NaLiCoSnO4 (P2/m)

This crystal was derived from Na2CoSnO4 (P2/m) by replacing 50% of the Na by Li in an ordered pattern.

HSE06: hybrid DFT (our DFT code), gave the structure
r2SCAN: meta-GGA DFT (our DFT code), relaxed for itself
MACE-MPA-0: machine-learned potential, relaxed for itself

Computing times, on virtual CPUs of a shared Intel Xeon server
Method | k-points | One run
HSE06 (our DFT code) | 3×5×3 | 1.9 min on 1 CPU
r2SCAN (our DFT code) | 8×13×8 | 3 min on 2 CPUs
r2SCAN (our DFT code, second run) | 8×13×8 | 3.2 min on 1 CPU
HISS (our DFT code) | 3×5×3 | 1.7 min on 1 CPU
MACE-MPA-0 | n/a | under 1 s on 1 CPU
PBEsol+DMFT (w2dynamics) | 12×8×6 | not given
One run is the wall time to compute the 8-atom cell from scratch, at fixed geometry with those k-points, plus any analysis of its bands, orbitals and charges, which differs between methods. Semilocal runs correct the energies, forces and stresses of HSE06 (our DFT code) and HISS (our DFT code) for a coarse k-mesh, and a single run's time leaves them out. DMFT's k-points and times are for primitive cells, which can have fewer atoms, and one run covers its bands and all the iterations of its loop.

The HSE06 k-mesh is coarse, which can put its gap about 0.05 eV off. Bulk NaLiCoSnO4 was computed with parallel spins. At its relaxed geometry under PBEsol, the lower of two antiparallel starts ends within 15 meV per magnetic atom, so the true order is left open.

data_NaLiCoSnO4
_symmetry_space_group_name_H-M 'P2/m'
_symmetry_Int_Tables_number 10
_cell_length_a 5.428
_cell_length_b 3.077
_cell_length_c 5.615
_cell_angle_alpha 90
_cell_angle_beta 112.19
_cell_angle_gamma 90
loop_
_atom_site_label
_atom_site_fract_x
_atom_site_fract_y
_atom_site_fract_z
O1 0.254 0 0.6972
O2 0.2574 0.5 0.2702
Li1 0 0 0
Na1 0.5 0.5 0
Co1 0 0.5 0.5
Sn1 0.5 0 0.5

Band gap (eV): HSE06 gives 2.90, r2SCAN gives 1.15
Formation energy (eV/atom): HSE06 gives −1.713, r2SCAN gives −1.722
Spin moment per atom (μB): HSE06 gives 0.38, r2SCAN gives 0.38
Volume per atom (Å³): HSE06 gives 10.85, r2SCAN gives 10.81, MACE-MPA-0 gives 11.26

SOGGA typically makes a semiconductor's gap 1.2 eV too narrow. SOGGA in the program VASP disagrees on the band gap, giving 0.00 eV. PBEsol in our DFT code disagrees on the band gap, giving 0.00 eV. Dynamical mean-field theory (PBEsol+DMFT in w2dynamics; U = 8.1 eV and J = 0.88 eV on Co d; a static U of 8 eV on O p) describes the paramagnet at 600 K. Such results depend on U and J, and a gap is typically 0.6 eV off. The paramagnet is an insulator, whose states are 81% Co d just below the gap and 1% just above. It has a gap of about 2.7 eV and unscreened d moments of up to 2.9 μB.

At 0 K, HSE06 finds it unstable, with imaginary vibration at the zone centre (down to 85i cm⁻¹).